Relaxed structures: Pb2STe

Superlattices of Pb2STe and Sn2STe were built with (001) interfaces. Each has n planes of Pb and then n of Sn, and n was varied. Indices refer to the conventional cell of the ordered crystal (Pm). Each stands free: its atoms and lattice relaxed, so the two kinds of layer share one in-plane lattice. The two pure crystals are given unstrained, in the same structure.

SnPbSTe (Pm), 2 + 2 superlattice, relaxed in PBE (VASP):
{"group": "Pm", "cell": {"a": 4.58, "b": 4.36, "c": 12.945, "beta": 93.13}, "sites": [["Pb", "1a", 0.9584, 0, 0.4977], ["Pb", "1b", 0.5023, 0.5, 0.2732], ["S", "1b", 0.5543, 0.5, 0.4887], ["S", "1b", 0.5949, 0.5, 0.9703], ["Sn", "1a", 0.9623, 0, 0.9892], ["Sn", "1b", 0.5457, 0.5, 0.7632], ["Te", "1a", 0.0552, 0, 0.7431], ["Te", "1a", 0.9949, 0, 0.2327]]}

SnPbSTe (Pm), 3 + 3 superlattice, relaxed in PBE (VASP):
{"group": "Pm", "cell": {"a": 4.65, "b": 4.378, "c": 19.061, "beta": 93.65}, "sites": [["Pb", "1a", 0.9506, 0, 0.3292], ["Pb", "1b", 0.4909, 0.5, 0.179], ["Pb", "1b", 0.5376, 0.5, 0.5105], ["S", "1b", 0.5513, 0.5, 0.3244], ["S", "1b", 0.586, 0.5, 0.9797], ["S", "1b", 0.6185, 0.5, 0.657], ["Sn", "1a", 0.9495, 0, 0.991], ["Sn", "1a", 0.978, 0, 0.6639], ["Sn", "1b", 0.5208, 0.5, 0.8402], ["Te", "1a", 0.0373, 0, 0.8293], ["Te", "1a", 0.0396, 0, 0.4966], ["Te", "1a", 0.9919, 0, 0.1573]]}

SnPbSTe (Pm), 4 + 4 superlattice, relaxed in PBE (VASP):
{"group": "Pm", "cell": {"a": 4.593, "b": 4.362, "c": 25.846, "beta": 93.42}, "sites": [["Pb", "1a", 0.9358, 0, 0.2469], ["Pb", "1a", 0.9796, 0, 0.5001], ["Pb", "1b", 0.4762, 0.5, 0.1354], ["Pb", "1b", 0.5322, 0.5, 0.3855], ["S", "1b", 0.5322, 0.5, 0.2433], ["S", "1b", 0.5687, 0.5, 0.9832], ["S", "1b", 0.5811, 0.5, 0.4944], ["S", "1b", 0.6224, 0.5, 0.7369], ["Sn", "1a", 0.9374, 0, 0.992], ["Sn", "1a", 0.9868, 0, 0.7464], ["Sn", "1b", 0.5148, 0.5, 0.8806], ["Sn", "1b", 0.5677, 0.5, 0.6332], ["Te", "1a", 0.0194, 0, 0.8703], ["Te", "1a", 0.032, 0, 0.3699], ["Te", "1a", 0.0804, 0, 0.6241], ["Te", "1a", 0.9693, 0, 0.1157]]}
